Relaxed structures: TiWPt2Si4

One point defect at a time was put into TiWPt2Si4: W vacancy; Pt vacancy (next to 2 Pt, 8 Si and 4 W); Ti-on-Pt antisite (next to 2 Pt, 8 Si and 4 W). The perfect cell has 32 atoms. Its lattice was held, and the atoms relaxed.

TiWPt2Si4 (P4/mmm), relaxed in r2SCAN:
{"group": "P4/mmm", "cell": {"a": 4.137, "c": 6.54}, "sites": [["Pt", "1c", 0.5, 0.5, 0], ["Pt", "1d", 0.5, 0.5, 0.5], ["Si", "4i", 0, 0.5, 0.2399], ["Ti", "1b", 0, 0, 0.5], ["W", "1a", 0, 0, 0]]}

TiWPt2Si4 (P4/mmm), relaxed in PBEsol:
{"group": "P4/mmm", "cell": {"a": 4.138, "c": 6.475}, "sites": [["Pt", "1c", 0.5, 0.5, 0], ["Pt", "1d", 0.5, 0.5, 0.5], ["Si", "4i", 0, 0.5, 0.242], ["Ti", "1b", 0, 0, 0.5], ["W", "1a", 0, 0, 0]]}

TiWPt2Si4 (P4/mmm), relaxed in r2SCAN+SOC:
{"group": "P4/mmm", "cell": {"a": 4.131, "c": 6.545}, "sites": [["Pt", "1c", 0.5, 0.5, 0], ["Pt", "1d", 0.5, 0.5, 0.5], ["Si", "4i", 0, 0.5, 0.2398], ["Ti", "1b", 0, 0, 0.5], ["W", "1a", 0, 0, 0]]}

A neutral W vacancy in TiWPt2Si4 (P4/mmm), 32-atom cell, relaxed in r2SCAN:
{"group": "I4/mmm", "cell": {"a": 8.273, "c": 13.08}, "sites": [["Pt", "8f", 0.25, 0.25, 0.25], ["Pt", "8h", 0.2456, 0.2456, 0.5], ["Si", "16n", 0, 0.2393, 0.3835], ["Si", "16n", 0, 0.2509, 0.1208], ["Ti", "4d", 0, 0.5, 0.25], ["Ti", "4e", 0, 0, 0.2517], ["W", "2a", 0, 0, 0], ["W", "4c", 0, 0.5, 0]]}

A neutral W vacancy in TiWPt2Si4 (P4/mmm), 32-atom cell, relaxed in PBEsol:
{"group": "I4/mmm", "cell": {"a": 8.276, "c": 12.95}, "sites": [["Pt", "8f", 0.25, 0.25, 0.25], ["Pt", "8h", 0.2466, 0.2466, 0.5], ["Si", "16n", 0, 0.2392, 0.383], ["Si", "16n", 0, 0.251, 0.1218], ["Ti", "4d", 0, 0.5, 0.25], ["Ti", "4e", 0, 0, 0.2515], ["W", "2a", 0, 0, 0], ["W", "4c", 0, 0.5, 0]]}

A neutral W vacancy in TiWPt2Si4 (P4/mmm), 32-atom cell, relaxed in r2SCAN+SOC:
{"group": "I4/mmm", "cell": {"a": 8.262, "c": 13.09}, "sites": [["Pt", "8f", 0.25, 0.25, 0.25], ["Pt", "8h", 0.2455, 0.2455, 0.5], ["Si", "16n", 0, 0.239, 0.3837], ["Si", "16n", 0, 0.251, 0.1208], ["Ti", "4d", 0, 0.5, 0.25], ["Ti", "4e", 0, 0, 0.2514], ["W", "2a", 0, 0, 0], ["W", "4c", 0, 0.5, 0]]}

A neutral Pt vacancy (next to 2 Pt, 8 Si and 4 W) in TiWPt2Si4 (P4/mmm), 32-atom cell, relaxed in r2SCAN:
{"group": "I4/mmm", "cell": {"a": 8.273, "c": 13.08}, "sites": [["Pt", "2b", 0, 0, 0.5], ["Pt", "4c", 0, 0.5, 0], ["Pt", "4d", 0, 0.5, 0.25], ["Pt", "4e", 0, 0, 0.2256], ["Si", "16n", 0, 0.2358, 0.1038], ["Si", "16n", 0, 0.2523, 0.3724], ["Ti", "8f", 0.25, 0.25, 0.25], ["W", "8h", 0.2415, 0.2415, 0.5]]}

A neutral Pt vacancy (next to 2 Pt, 8 Si and 4 W) in TiWPt2Si4 (P4/mmm), 32-atom cell, relaxed in PBEsol:
{"group": "I4/mmm", "cell": {"a": 8.276, "c": 12.95}, "sites": [["Pt", "2b", 0, 0, 0.5], ["Pt", "4c", 0, 0.5, 0], ["Pt", "4d", 0, 0.5, 0.25], ["Pt", "4e", 0, 0, 0.2354], ["Si", "16n", 0, 0.2372, 0.1079], ["Si", "16n", 0, 0.2525, 0.3733], ["Ti", "8f", 0.25, 0.25, 0.25], ["W", "8h", 0.2433, 0.2433, 0.5]]}

A neutral Pt vacancy (next to 2 Pt, 8 Si and 4 W) in TiWPt2Si4 (P4/mmm), 32-atom cell, relaxed in r2SCAN+SOC:
{"group": "I4/mmm", "cell": {"a": 8.262, "c": 13.09}, "sites": [["Pt", "2b", 0, 0, 0.5], ["Pt", "4c", 0, 0.5, 0], ["Pt", "4d", 0, 0.5, 0.25], ["Pt", "4e", 0, 0, 0.2267], ["Si", "16n", 0, 0.2357, 0.1041], ["Si", "16n", 0, 0.2524, 0.3727], ["Ti", "8f", 0.25, 0.25, 0.25], ["W", "8h", 0.2417, 0.2417, 0.5]]}

A neutral Ti-on-Pt antisite (next to 2 Pt, 8 Si and 4 W) in TiWPt2Si4 (P4/mmm), 32-atom cell, relaxed in r2SCAN:
{"group": "I4/mmm", "cell": {"a": 8.273, "c": 13.08}, "sites": [["Pt", "2b", 0, 0, 0.5], ["Pt", "4c", 0, 0.5, 0], ["Pt", "4d", 0, 0.5, 0.25], ["Pt", "4e", 0, 0, 0.2284], ["Si", "16n", 0, 0.2465, 0.3775], ["Si", "16n", 0, 0.2567, 0.1195], ["Ti", "2a", 0, 0, 0], ["Ti", "8f", 0.25, 0.25, 0.25], ["W", "8h", 0.2494, 0.2494, 0]]}

A neutral Ti-on-Pt antisite (next to 2 Pt, 8 Si and 4 W) in TiWPt2Si4 (P4/mmm), 32-atom cell, relaxed in PBEsol:
{"group": "I4/mmm", "cell": {"a": 8.276, "c": 12.95}, "sites": [["Pt", "2b", 0, 0, 0.5], ["Pt", "4c", 0, 0.5, 0], ["Pt", "4d", 0, 0.5, 0.25], ["Pt", "4e", 0, 0, 0.2314], ["Si", "16n", 0, 0.2463, 0.3764], ["Si", "16n", 0, 0.2556, 0.1201], ["Ti", "2a", 0, 0, 0], ["Ti", "8f", 0.25, 0.25, 0.25], ["W", "8h", 0.2497, 0.2497, 0]]}

A neutral Ti-on-Pt antisite (next to 2 Pt, 8 Si and 4 W) in TiWPt2Si4 (P4/mmm), 32-atom cell, relaxed in r2SCAN+SOC:
{"group": "I4/mmm", "cell": {"a": 8.262, "c": 13.09}, "sites": [["Pt", "2b", 0, 0, 0.5], ["Pt", "4c", 0, 0.5, 0], ["Pt", "4d", 0, 0.5, 0.25], ["Pt", "4e", 0, 0, 0.2285], ["Si", "16n", 0, 0.2466, 0.3775], ["Si", "16n", 0, 0.2569, 0.1194], ["Ti", "2a", 0, 0, 0], ["Ti", "8f", 0.25, 0.25, 0.25], ["W", "8h", 0.2495, 0.2495, 0]]}
